Relaxed structures: Sn5Ge8Si

In Sn5Ge8Si, one Sn atom in 15 (site 2 of 5) was replaced by In, Sb or Bi. All runs used one cell of 42 atoms, in which the atoms and the lattice relaxed.

Sn5Ge8Si (Cm), relaxed in r2SCAN (our DFT code):
{"group": "Cm", "cell": {"a": 7.335, "b": 4.235, "c": 24.366, "beta": 95.77}, "sites": [["Ge", "2a", 0.0378, 0.5, 0.6137], ["Ge", "2a", 0.0717, 0.5, 0.7147], ["Ge", "2a", 0.106, 0, 0.3184], ["Ge", "2a", 0.1398, 0, 0.4194], ["Ge", "2a", 0.1806, 0.5, 0.0417], ["Ge", "2a", 0.2145, 0.5, 0.1433], ["Ge", "2a", 0.2876, 0, 0.8628], ["Ge", "2a", 0.4646, 0.5, 0.8939], ["Si", "2a", 0.3908, 0, 0.1723], ["Sn", "2a", 0.0012, 0, 0.0035], ["Sn", "2a", 0.2512, 0, 0.7532], ["Sn", "2a", 0.3194, 0.5, 0.4581], ["Sn", "2a", 0.3582, 0.5, 0.575], ["Sn", "2a", 0.4265, 0, 0.2799]]}

Sn5Ge8Si (Cm), relaxed in vdW-DF3-opt2 (Quantum ESPRESSO):
{"group": "Cm", "cell": {"a": 7.338, "b": 4.237, "c": 24.386, "beta": 95.78}, "sites": [["Ge", "2a", 0.0354, 0, 0.1062], ["Ge", "2a", 0.2124, 0.5, 0.1372], ["Ge", "2a", 0.2856, 0, 0.8568], ["Ge", "2a", 0.3194, 0, 0.9583], ["Ge", "2a", 0.3602, 0.5, 0.5805], ["Ge", "2a", 0.3939, 0.5, 0.6815], ["Ge", "2a", 0.4284, 0, 0.2853], ["Ge", "2a", 0.462, 0, 0.3863], ["Si", "2a", 0.1093, 0.5, 0.8278], ["Sn", "2a", 0.0734, 0.5, 0.72], ["Sn", "2a", 0.1417, 0, 0.425], ["Sn", "2a", 0.1807, 0, 0.5418], ["Sn", "2a", 0.2489, 0.5, 0.2467], ["Sn", "2a", 0.4989, 0.5, 0.9967]]}

Sn5Ge8Si (Cm), relaxed in LDA (CP2K):
{"group": "Cm", "cell": {"a": 7.21, "b": 4.162, "c": 23.921, "beta": 95.78}, "sites": [["Ge", "2a", 0.0354, 0, 0.1062], ["Ge", "2a", 0.2124, 0.5, 0.1374], ["Ge", "2a", 0.2855, 0, 0.8566], ["Ge", "2a", 0.3195, 0, 0.9586], ["Ge", "2a", 0.3603, 0.5, 0.58], ["Ge", "2a", 0.3937, 0.5, 0.6814], ["Ge", "2a", 0.4285, 0, 0.2853], ["Ge", "2a", 0.462, 0, 0.3867], ["Si", "2a", 0.1091, 0.5, 0.8274], ["Sn", "2a", 0.0732, 0.5, 0.7198], ["Sn", "2a", 0.1415, 0, 0.4252], ["Sn", "2a", 0.1808, 0, 0.5416], ["Sn", "2a", 0.2491, 0.5, 0.2469], ["Sn", "2a", 0.4989, 0.5, 0.9967]]}

In substituting for Sn (site 2 of 5) in Sn5Ge8Si (Cm), 1 in 15, relaxed in r2SCAN (our DFT code):
42
Lattice="6.3446 -3.663 0.0008 6.3427 3.6597 0.0004 -2.1125 1.2197 24.2988" pbc="T T T"
Ge -0.002 0.001 2.577
Ge 4.229 -0.004 2.577
Ge 8.461 -0.001 2.577
Ge 4.23 -2.442 3.335
Ge 2.114 1.221 3.328
Ge 6.343 1.218 3.328
Sn 4.231 -2.443 5.991
Sn 2.115 1.221 5.986
Sn 6.342 1.218 5.987
Ge 2.115 -1.221 6.923
Ge 6.345 -1.222 6.933
Ge 4.229 2.439 6.933
Ge 2.115 -1.221 9.37
Ge 6.345 -1.222 9.383
Ge 4.229 2.439 9.382
Sn 0.005 -0.003 10.327
Sn 4.227 -0.004 10.328
Sn 8.46 0.001 10.328
Sn 0.011 -0.007 13.164
Sn 4.219 -0.008 13.165
Sn 8.459 0.01 13.165
Ge 4.245 -2.451 14.125
Ge 2.116 1.235 14.124
Ge 6.331 1.21 14.124
Ge 4.21 -2.431 16.56
Ge 2.116 1.194 16.559
Ge 6.367 1.23 16.559
In 2.118 -1.223 17.544
Sn 6.347 -1.224 17.478
Sn 4.231 2.438 17.477
Si 2.117 -1.222 20.125
Si 6.346 -1.223 20.103
Si 4.23 2.439 20.103
Ge 0.008 -0.005 20.824
Ge 4.224 -0.006 20.825
Ge 8.46 0.004 20.825
Ge -0.006 0.003 23.291
Ge 4.239 0.002 23.293
Ge 8.46 -0.012 23.293
Sn 4.227 -2.441 24.218
Sn 2.116 1.213 24.217
Sn 6.351 1.221 24.218

In substituting for Sn (site 2 of 5) in Sn5Ge8Si (Cm), 1 in 15, relaxed in PBEsol (our DFT code):
42
Lattice="6.3332 -3.6565 0.0012 6.3308 3.6523 0.0006 -2.1078 1.2169 24.2366" pbc="T T T"
Ge -0.001 0.001 2.569
Ge 4.221 -0.005 2.57
Ge 8.446 -0.001 2.57
Ge 4.223 -2.438 3.319
Ge 2.111 1.218 3.311
Ge 6.331 1.215 3.311
Sn 4.224 -2.439 5.969
Sn 2.111 1.219 5.963
Sn 6.331 1.215 5.964
Ge 2.111 -1.219 6.902
Ge 6.334 -1.22 6.913
Ge 4.222 2.433 6.913
Ge 2.112 -1.22 9.348
Ge 6.335 -1.221 9.362
Ge 4.222 2.433 9.361
Sn 0.006 -0.003 10.306
Sn 4.22 -0.006 10.307
Sn 8.445 0.001 10.308
Sn 0.014 -0.008 13.131
Sn 4.21 -0.01 13.132
Sn 8.444 0.012 13.133
Ge 4.24 -2.448 14.094
Ge 2.112 1.234 14.092
Ge 6.318 1.206 14.092
Ge 4.199 -2.424 16.529
Ge 2.112 1.186 16.527
Ge 6.36 1.23 16.527
Sn 6.336 -1.222 17.441
Sn 4.224 2.433 17.44
In 2.114 -1.221 17.511
Si 2.114 -1.22 20.082
Si 6.335 -1.221 20.059
Si 4.223 2.433 20.058
Ge 0.008 -0.005 20.758
Ge 4.218 -0.006 20.759
Ge 8.445 0.002 20.76
Ge -0.006 0.003 23.225
Ge 4.231 0.002 23.227
Ge 8.445 -0.013 23.227
Sn 4.22 -2.436 24.154
Sn 2.113 1.209 24.153
Sn 6.34 1.218 24.154

In substituting for Sn (site 2 of 5) in Sn5Ge8Si (Cm), 1 in 15, relaxed in vdW-DF3-opt2 (Quantum ESPRESSO):
42
Lattice="6.355 -3.669 0.0028 6.3476 3.6564 0.0014 -2.1102 1.2183 24.3107" pbc="T T T"
Ge -0.001 0.001 2.579
Ge 4.234 -0.007 2.58
Ge 8.471 -0.007 2.582
Ge 4.238 -2.447 3.333
Ge 2.117 1.219 3.324
Ge 6.35 1.213 3.326
Sn 4.239 -2.448 5.991
Sn 2.117 1.22 5.984
Sn 6.35 1.213 5.985
Ge 2.121 -1.224 6.925
Ge 6.356 -1.228 6.937
Ge 4.235 2.435 6.935
Ge 2.121 -1.224 9.373
Ge 6.356 -1.228 9.387
Ge 4.234 2.435 9.386
Sn 0.007 -0.004 10.333
Sn 4.235 -0.009 10.335
Sn 8.473 -0.006 10.337
Sn 0.015 -0.009 13.167
Sn 4.225 -0.014 13.17
Sn 8.473 0.004 13.171
Ge 4.258 -2.459 14.136
Ge 2.122 1.232 14.133
Ge 6.342 1.202 14.134
Ge 4.217 -2.435 16.572
Ge 2.119 1.19 16.568
Ge 6.377 1.226 16.57
Sn 6.361 -1.232 17.492
Sn 4.24 2.432 17.491
In 2.127 -1.228 17.558
Si 2.125 -1.227 20.144
Si 6.359 -1.231 20.125
Si 4.238 2.434 20.124
Ge 0.013 -0.008 20.834
Ge 4.235 -0.012 20.836
Ge 8.476 -0.006 20.838
Ge -0.001 0.001 23.302
Ge 4.249 -0.004 23.305
Ge 8.475 -0.021 23.306
Sn 4.24 -2.448 24.233
Sn 2.124 1.208 24.231
Sn 6.364 1.213 24.233

In substituting for Sn (site 2 of 5) in Sn5Ge8Si (Cm), 1 in 15, relaxed in HSE06 (our DFT code):
42
Lattice="6.3457 -3.6637 0.0002 6.3456 3.6635 0.0001 -2.1148 1.221 24.2906" pbc="T T T"
Ge -0.002 0.001 2.589
Ge 4.23 -0.003 2.589
Ge 8.463 0.001 2.589
Ge 4.231 -2.443 3.337
Ge 2.116 1.222 3.332
Ge 6.345 1.221 3.332
Sn 4.232 -2.443 5.998
Sn 2.115 1.222 5.994
Sn 6.345 1.22 5.994
Ge 2.115 -1.221 6.917
Ge 6.346 -1.221 6.925
Ge 4.231 2.442 6.925
Ge 2.115 -1.221 9.375
Ge 6.346 -1.221 9.385
Ge 4.231 2.442 9.385
Sn 0.003 -0.002 10.317
Sn 4.228 -0.002 10.317
Sn 8.461 0.003 10.317
Sn 0.01 -0.006 13.149
Sn 4.218 -0.006 13.148
Sn 8.46 0.013 13.149
Ge 4.244 -2.45 14.104
Ge 2.114 1.238 14.103
Ge 6.331 1.213 14.103
Ge 4.212 -2.432 16.547
Ge 2.115 1.199 16.547
Ge 6.365 1.232 16.547
In 2.116 -1.221 17.525
Sn 6.346 -1.222 17.463
Sn 4.231 2.442 17.463
Si 2.115 -1.221 20.107
Si 6.346 -1.221 20.087
Si 4.231 2.442 20.087
Ge 0.007 -0.004 20.821
Ge 4.224 -0.004 20.822
Ge 8.461 0.007 20.822
Ge -0.006 0.004 23.297
Ge 4.239 0.004 23.297
Ge 8.462 -0.009 23.297
Sn 4.227 -2.44 24.219
Sn 2.116 1.215 24.218
Sn 6.352 1.224 24.219

In substituting for Sn (site 2 of 5) in Sn5Ge8Si (Cm), 1 in 15, relaxed in LDA (CP2K):
42
Lattice="6.2417 -3.6036 0.0023 6.2348 3.5917 0.0012 -2.0739 1.1974 23.8716" pbc="T T T"
Ge -0.002 0.001 2.536
Ge 4.159 -0.008 2.537
Ge 8.321 -0.006 2.538
Ge 4.163 -2.403 3.286
Ge 2.079 1.198 3.276
Ge 6.237 1.192 3.277
Sn 4.164 -2.404 5.891
Sn 2.079 1.199 5.884
Sn 6.236 1.192 5.885
Ge 2.082 -1.202 6.801
Ge 6.243 -1.206 6.813
Ge 4.159 2.392 6.811
Ge 2.082 -1.202 9.213
Ge 6.241 -1.205 9.228
Ge 4.158 2.393 9.227
Sn 0.007 -0.004 10.148
Sn 4.157 -0.009 10.151
Sn 8.321 -0.004 10.152
Sn 0.014 -0.008 12.918
Sn 4.15 -0.013 12.921
Sn 8.322 0.004 12.922
Ge 4.182 -2.415 13.861
Ge 2.084 1.21 13.858
Ge 6.228 1.182 13.859
Ge 4.146 -2.394 16.263
Ge 2.08 1.176 16.259
Ge 6.256 1.202 16.26
In 2.088 -1.205 17.228
Sn 6.247 -1.209 17.166
Sn 4.163 2.39 17.165
Si 6.245 -1.208 19.745
Si 4.162 2.391 19.744
Si 2.086 -1.204 19.772
Ge 0.012 -0.007 20.464
Ge 4.16 -0.011 20.465
Ge 8.324 -0.005 20.467
Ge -0.003 0.002 22.893
Ge 4.173 -0.002 22.895
Ge 8.323 -0.021 22.897
Sn 4.163 -2.403 23.802
Sn 2.085 1.187 23.801
Sn 6.249 1.193 23.802

Sb substituting for Sn (site 2 of 5) in Sn5Ge8Si (Cm), 1 in 15, relaxed in r2SCAN (our DFT code):
42
Lattice="6.3701 -3.6778 -0.0036 6.3635 3.6665 -0.0018 -2.1335 1.2318 24.3011" pbc="T T T"
Ge 0 0 2.588
Ge 4.243 0 2.587
Ge 8.485 -0.008 2.585
Ge 4.246 -2.451 3.326
Ge 2.12 1.222 3.334
Ge 6.366 1.219 3.332
Sn 4.243 -2.45 5.988
Sn 2.119 1.222 5.993
Sn 6.364 1.221 5.992
Ge 2.123 -1.226 6.924
Ge 6.367 -1.23 6.915
Ge 4.242 2.445 6.917
Ge 2.123 -1.226 9.385
Ge 6.367 -1.229 9.372
Ge 4.241 2.445 9.374
Sn -0.002 0.001 10.305
Sn 4.248 -0.002 10.303
Sn 8.49 -0.012 10.301
Sn -0.019 0.011 13.144
Sn 4.245 0.008 13.144
Sn 8.479 -0.013 13.142
Ge 4.226 -2.44 14.075
Ge 2.113 1.21 14.078
Ge 6.372 1.231 14.076
Ge 4.266 -2.463 16.536
Ge 6.332 1.208 16.537
Ge 2.113 1.257 16.539
Sb 2.118 -1.223 17.512
Sn 6.362 -1.227 17.551
Sn 4.237 2.448 17.553
Si 2.112 -1.219 20.147
Si 6.357 -1.223 20.144
Si 4.231 2.451 20.146
Ge -0.018 0.011 20.83
Ge 4.243 0.006 20.828
Ge 8.479 -0.011 20.826
Ge -0.005 0.003 23.3
Ge 4.225 -0.001 23.297
Ge 8.477 0.008 23.295
Sn 4.241 -2.449 24.225
Sn 2.112 1.233 24.226
Sn 6.351 1.221 24.225

Sb substituting for Sn (site 2 of 5) in Sn5Ge8Si (Cm), 1 in 15, relaxed in PBEsol (our DFT code):
42
Lattice="6.3568 -3.6701 -0.0032 6.3495 3.6574 -0.0016 -2.128 1.2286 24.25" pbc="T T T"
Ge 0 0 2.583
Ge 4.234 0 2.582
Ge 8.467 -0.01 2.581
Ge 4.237 -2.446 3.313
Ge 2.116 1.218 3.322
Ge 6.353 1.216 3.32
Sn 4.234 -2.444 5.968
Sn 2.114 1.219 5.975
Sn 6.351 1.217 5.974
Ge 2.12 -1.224 6.91
Ge 6.353 -1.228 6.899
Ge 4.233 2.439 6.901
Ge 2.119 -1.223 9.369
Ge 6.353 -1.227 9.354
Ge 4.232 2.439 9.355
Sn -0.002 0.001 10.289
Sn 4.24 -0.002 10.288
Sn 8.472 -0.014 10.286
Sn -0.02 0.012 13.117
Sn 4.238 0.008 13.116
Sn 8.461 -0.017 13.115
Ge 4.216 -2.434 14.044
Ge 2.109 1.205 14.048
Ge 6.361 1.228 14.046
Ge 4.258 -2.458 16.504
Ge 6.318 1.203 16.505
Ge 2.11 1.254 16.507
Sb 2.114 -1.221 17.479
Sn 6.35 -1.225 17.521
Sn 4.229 2.441 17.523
Si 2.109 -1.217 20.107
Si 6.344 -1.222 20.108
Si 4.223 2.444 20.109
Ge -0.016 0.009 20.781
Ge 4.234 0.005 20.779
Ge 8.462 -0.012 20.777
Ge -0.003 0.002 23.249
Ge 4.215 -0.003 23.246
Ge 8.46 0.008 23.245
Sn -2.122 1.225 24.178
Sn 2.108 1.231 24.177
Sn 6.337 1.216 24.175

Sb substituting for Sn (site 2 of 5) in Sn5Ge8Si (Cm), 1 in 15, relaxed in vdW-DF3-opt2 (Quantum ESPRESSO):
42
Lattice="6.3753 -3.6808 -0.0054 6.3689 3.6697 -0.0027 -2.1403 1.2357 24.3254" pbc="T T T"
Ge -0.001 0 2.597
Ge 4.246 0.001 2.595
Ge 8.491 -0.008 2.592
Ge 4.249 -2.453 3.329
Ge 2.122 1.223 3.338
Ge 6.371 1.221 3.335
Sn 4.245 -2.451 5.992
Sn 2.119 1.224 5.999
Sn 6.368 1.223 5.997
Ge 2.124 -1.226 6.932
Ge 6.371 -1.23 6.921
Ge 4.244 2.448 6.924
Ge 2.123 -1.226 9.393
Ge 6.37 -1.229 9.378
Ge 4.243 2.448 9.381
Sn -0.004 0.002 10.315
Sn 4.251 -0.001 10.313
Sn 8.495 -0.011 10.31
Sn 8.484 -0.013 13.15
Sn -0.022 0.013 13.154
Sn 4.247 0.01 13.152
Ge 4.226 -2.44 14.079
Ge 2.113 1.212 14.084
Ge 6.376 1.234 14.081
Ge 4.268 -2.464 16.541
Ge 6.332 1.209 16.543
Ge 2.112 1.262 16.545
Sb 2.116 -1.222 17.519
Sn 6.364 -1.226 17.559
Sn 4.237 2.452 17.561
Si 2.109 -1.217 20.169
Si 6.357 -1.222 20.163
Si 4.23 2.456 20.166
Ge -0.023 0.013 20.859
Ge 4.241 0.009 20.855
Ge 8.481 -0.008 20.852
Ge -0.01 0.006 23.329
Ge 4.223 0.002 23.325
Ge 8.478 0.012 23.322
Sn 4.24 -2.448 24.254
Sn 2.108 1.238 24.257
Sn 6.35 1.225 24.254

Sb substituting for Sn (site 2 of 5) in Sn5Ge8Si (Cm), 1 in 15, relaxed in HSE06 (our DFT code):
42
Lattice="6.3705 -3.678 0.0031 6.3746 3.6852 0.0016 -2.1145 1.2208 24.1805" pbc="T T T"
Ge 0.003 -0.002 2.58
Ge 4.25 0.004 2.581
Ge 8.496 0.003 2.583
Ge 4.246 -2.452 3.31
Ge 2.125 1.227 3.314
Ge 6.374 1.231 3.316
Sn 4.247 -2.452 5.974
Sn 2.127 1.226 5.976
Sn 6.376 1.231 5.978
Ge 2.124 -1.227 6.887
Ge 6.372 -1.224 6.88
Ge 4.25 2.457 6.878
Ge 6.373 -1.225 9.343
Ge 4.251 2.457 9.341
Ge 2.125 -1.227 9.354
Sn -0.003 0.002 10.252
Sn 4.252 0.005 10.253
Sn 8.496 0 10.255
Sn -0.002 0.001 13.091
Sn 4.267 0.003 13.091
Sn 8.505 -0.012 13.093
Ge 4.239 -2.448 14.009
Ge 2.133 1.207 14.008
Ge 6.396 1.235 14.009
Ge 4.279 -2.47 16.468
Ge 6.356 1.212 16.468
Ge 2.132 1.253 16.466
Sb 2.129 -1.229 17.419
Sn 6.378 -1.227 17.466
Sn 4.256 2.453 17.464
Si 2.133 -1.232 20.054
Si 6.381 -1.229 20.056
Si 4.259 2.451 20.055
Ge 0 0 20.715
Ge 4.265 0.002 20.716
Ge 8.505 -0.01 20.718
Ge 0.017 -0.01 23.187
Ge 4.25 -0.007 23.188
Ge 8.506 0.008 23.19
Sn 4.26 -2.459 24.101
Sn 2.133 1.23 24.1
Sn 6.376 1.223 24.101

Sb substituting for Sn (site 2 of 5) in Sn5Ge8Si (Cm), 1 in 15, relaxed in LDA (CP2K):
42
Lattice="6.2624 -3.6156 -0.0013 6.2545 3.6019 -0.0007 -2.0912 1.2073 23.8569" pbc="T T T"
Ge 0.001 -0.001 2.545
Ge 4.172 -0.001 2.545
Ge 8.342 -0.01 2.545
Ge 4.175 -2.411 3.273
Ge 2.085 1.2 3.279
Ge 6.258 1.196 3.278
Sn 4.173 -2.409 5.883
Sn 2.084 1.2 5.888
Sn 6.257 1.197 5.887
Ge 2.089 -1.206 6.797
Ge 6.26 -1.211 6.79
Ge 4.171 2.401 6.791
Ge 2.089 -1.206 9.223
Ge 6.261 -1.211 9.213
Ge 4.171 2.401 9.213
Sn 0 0 10.121
Sn 4.178 -0.004 10.121
Sn 8.347 -0.014 10.12
Sn -0.015 0.009 12.892
Sn 4.174 0.004 12.893
Sn 8.338 -0.015 12.892
Ge 4.158 -2.401 13.802
Ge 2.08 1.189 13.803
Ge 6.265 1.206 13.802
Ge 4.207 -2.429 16.228
Ge 2.081 1.242 16.229
Ge 6.219 1.179 16.229
Sb 2.087 -1.205 17.187
Sn 6.259 -1.209 17.226
Sn 4.169 2.402 17.227
Si 2.082 -1.202 19.789
Si 6.254 -1.207 19.774
Si 4.164 2.405 19.775
Ge 4.177 0.002 20.45
Ge 8.341 -0.017 20.449
Ge -0.012 0.007 20.451
Ge 0.001 -0.001 22.885
Ge 4.16 -0.005 22.883
Ge 8.339 0.002 22.883
Sn 4.176 -2.411 23.79
Sn 2.082 1.207 23.791
Sn 6.25 1.195 23.791

Bi substituting for Sn (site 2 of 5) in Sn5Ge8Si (Cm), 1 in 15, relaxed in r2SCAN (our DFT code):
42
Lattice="6.3786 -3.6827 -0.0029 6.3726 3.6724 -0.0015 -2.1346 1.2324 24.3542" pbc="T T T"
Ge -0.001 0 2.603
Ge 4.249 -0.002 2.602
Ge 8.499 -0.006 2.601
Ge 4.253 -2.456 3.345
Ge 2.123 1.224 3.347
Ge 6.374 1.221 3.346
Sn 4.252 -2.455 6.005
Sn 2.122 1.227 6.008
Sn 6.371 1.222 6.006
Ge 2.126 -1.227 6.927
Ge 6.376 -1.231 6.932
Ge 4.248 2.449 6.933
Ge 2.125 -1.227 9.385
Ge 6.375 -1.23 9.39
Ge 4.247 2.449 9.391
Sn 0.002 -0.001 10.314
Sn 4.248 -0.004 10.313
Sn 8.501 -0.005 10.312
Sn -0.008 0.005 13.156
Sn 4.246 0.002 13.156
Sn 8.494 -0.006 13.155
Ge 4.246 -2.452 14.087
Ge 2.119 1.225 14.089
Ge 6.371 1.225 14.088
Ge 4.331 -2.5 16.54
Ge 6.285 1.177 16.541
Ge 2.117 1.324 16.542
Bi 2.122 -1.225 17.539
Sn 6.372 -1.228 17.584
Sn 4.243 2.45 17.586
Si 6.367 -1.225 20.192
Si 4.238 2.454 20.194
Si 2.117 -1.222 20.259
Ge -0.019 0.011 20.9
Ge 4.253 0.007 20.899
Ge 8.493 -0.014 20.898
Ge -0.01 0.006 23.37
Ge 4.24 0.002 23.368
Ge 8.491 -0.001 23.367
Sn 4.244 -2.45 24.293
Sn 2.116 1.229 24.295
Sn 6.367 1.226 24.293

Bi substituting for Sn (site 2 of 5) in Sn5Ge8Si (Cm), 1 in 15, relaxed in PBEsol (our DFT code):
42
Lattice="6.3652 -3.6749 -0.003 6.3581 3.6627 -0.0015 -2.1303 1.2299 24.304" pbc="T T T"
Ge -0.001 0 2.597
Ge 4.239 -0.002 2.597
Ge 8.479 -0.008 2.596
Ge 4.244 -2.45 3.33
Ge 2.118 1.221 3.334
Ge 6.36 1.217 3.332
Sn 4.242 -2.449 5.985
Sn 2.117 1.224 5.988
Sn 6.357 1.218 5.987
Ge 2.122 -1.225 6.912
Ge 6.363 -1.229 6.916
Ge 4.239 2.442 6.917
Ge 2.12 -1.224 9.368
Ge 6.361 -1.228 9.371
Ge 4.237 2.443 9.373
Sn 0.002 -0.001 10.299
Sn 4.24 -0.005 10.298
Sn 8.482 -0.007 10.297
Sn -0.01 0.006 13.128
Sn 4.238 0.003 13.129
Sn 8.475 -0.009 13.127
Ge 4.236 -2.445 14.056
Ge 2.114 1.219 14.059
Ge 6.359 1.222 14.058
Ge 4.321 -2.494 16.509
Ge 6.272 1.174 16.51
Ge 2.112 1.319 16.512
Bi 2.118 -1.223 17.51
Sn 6.359 -1.226 17.558
Sn 4.234 2.444 17.56
Si 2.112 -1.219 20.22
Si 6.352 -1.223 20.157
Si 4.228 2.448 20.159
Ge 4.243 0.007 20.85
Ge 8.474 -0.015 20.848
Ge -0.019 0.011 20.851
Ge -0.009 0.005 23.319
Ge 4.228 0.001 23.317
Ge 8.471 0 23.316
Sn 4.235 -2.445 24.243
Sn 2.111 1.227 24.245
Sn 6.351 1.221 24.243

Bi substituting for Sn (site 2 of 5) in Sn5Ge8Si (Cm), 1 in 15, relaxed in vdW-DF3-opt2 (Quantum ESPRESSO):
42
Lattice="6.3847 -3.6862 -0.0065 6.3777 3.6741 -0.0033 -2.1469 1.2395 24.3871" pbc="T T T"
Ge -0.003 0.001 2.613
Ge 4.251 -0.001 2.611
Ge 8.504 -0.007 2.608
Ge 4.256 -2.457 3.347
Ge 6.378 1.222 3.349
Ge 2.124 1.226 3.352
Sn 4.252 -2.455 6.01
Sn 2.121 1.229 6.015
Sn 6.374 1.223 6.012
Ge 2.126 -1.227 6.937
Ge 6.379 -1.231 6.938
Ge 4.249 2.451 6.941
Ge 2.124 -1.226 9.396
Ge 6.378 -1.23 9.396
Ge 4.247 2.452 9.4
Sn 0 0 10.326
Sn 4.251 -0.004 10.324
Sn 8.506 -0.005 10.321
Sn -0.015 0.009 13.166
Sn 4.245 0.006 13.166
Sn 8.495 -0.005 13.162
Ge 4.244 -2.45 14.092
Ge 2.115 1.227 14.098
Ge 6.373 1.229 14.095
Ge 4.326 -2.498 16.548
Ge 6.284 1.18 16.55
Ge 2.113 1.328 16.554
Bi 2.117 -1.222 17.555
Sn 6.371 -1.227 17.6
Sn 4.241 2.456 17.603
Si 6.363 -1.222 20.218
Si 4.232 2.461 20.222
Si 2.108 -1.217 20.286
Ge -0.03 0.017 20.937
Ge 4.247 0.013 20.933
Ge 8.49 -0.01 20.929
Ge -0.021 0.012 23.407
Ge 4.232 0.008 23.403
Ge 8.487 0.005 23.4
Sn 4.238 -2.447 24.33
Sn 2.107 1.237 24.333
Sn 6.36 1.231 24.33

Bi substituting for Sn (site 2 of 5) in Sn5Ge8Si (Cm), 1 in 15, relaxed in HSE06 (our DFT code):
42
Lattice="6.377 -3.6818 0.005 6.3826 3.6915 0.0025 -2.1112 1.2189 24.2393" pbc="T T T"
Ge 0.003 -0.002 2.596
Ge 4.255 0.002 2.599
Ge 8.508 0.005 2.601
Ge 4.252 -2.455 3.334
Ge 2.128 1.23 3.332
Ge 6.382 1.233 3.334
Sn 4.254 -2.456 5.996
Sn 2.131 1.229 5.994
Sn 6.384 1.232 5.996
Ge 2.127 -1.228 6.895
Ge 6.38 -1.225 6.899
Ge 4.256 2.46 6.896
Ge 2.129 -1.229 9.361
Ge 6.382 -1.226 9.364
Ge 4.259 2.459 9.361
Sn 0.002 -0.001 10.263
Sn 4.254 0.002 10.265
Sn 8.508 0.006 10.268
Sn 0.007 -0.004 13.104
Sn 4.268 -0.001 13.104
Sn 8.517 -0.004 13.107
Ge 4.256 -2.457 14.021
Ge 2.137 1.22 14.018
Ge 6.395 1.231 14.021
Ge 4.338 -2.505 16.475
Ge 6.317 1.184 16.476
Ge 2.139 1.31 16.473
Bi 2.136 -1.233 17.458
Sn 6.388 -1.229 17.502
Sn 4.264 2.456 17.5
Si 6.394 -1.233 20.106
Si 4.27 2.452 20.103
Si 2.142 -1.237 20.169
Ge 0.002 -0.001 20.791
Ge 4.278 0.002 20.795
Ge 8.52 -0.014 20.797
Ge 0.017 -0.01 23.265
Ge 4.267 -0.007 23.268
Ge 8.522 -0.001 23.271
Sn 4.266 -2.463 24.178
Sn 2.141 1.223 24.176
Sn 6.394 1.226 24.179

Bi substituting for Sn (site 2 of 5) in Sn5Ge8Si (Cm), 1 in 15, relaxed in LDA (CP2K):
42
Lattice="6.2717 -3.621 0.0041 6.2648 3.6089 0.0021 -2.0787 1.2002 23.8734" pbc="T T T"
Ge 0.004 -0.002 2.55
Ge 4.181 -0.005 2.554
Ge 8.359 -0.01 2.557
Ge 4.185 -2.416 3.285
Ge 2.09 1.202 3.284
Ge 6.269 1.198 3.286
Sn 4.186 -2.417 5.894
Sn 2.091 1.202 5.893
Sn 6.269 1.197 5.895
Ge 2.096 -1.21 6.793
Ge 6.274 -1.214 6.801
Ge 4.181 2.403 6.799
Ge 2.094 -1.209 9.215
Ge 6.272 -1.212 9.223
Ge 4.179 2.404 9.221
Sn 0.006 -0.003 10.119
Sn 4.18 -0.007 10.122
Sn 8.361 -0.008 10.124
Sn 0.003 -0.002 12.894
Sn 4.186 -0.007 12.897
Sn 8.363 -0.013 12.899
Ge 4.187 -2.417 13.807
Ge 2.095 1.197 13.801
Ge 6.275 1.196 13.803
Ge 4.282 -2.472 16.223
Ge 6.184 1.147 16.219
Ge 2.092 1.301 16.217
Bi 2.102 -1.214 17.189
Sn 6.28 -1.212 17.241
Sn 4.183 2.397 17.239
Si 6.276 -1.215 19.8
Si 4.183 2.402 19.798
Si 2.101 -1.213 19.871
Ge 0 0 20.48
Ge 4.202 -0.004 20.486
Ge 8.369 -0.028 20.488
Ge 0.012 -0.007 22.912
Ge 4.189 -0.01 22.917
Ge 8.368 -0.014 22.919
Sn 4.193 -2.421 23.818
Sn 2.101 1.194 23.817
Sn 6.281 1.192 23.819
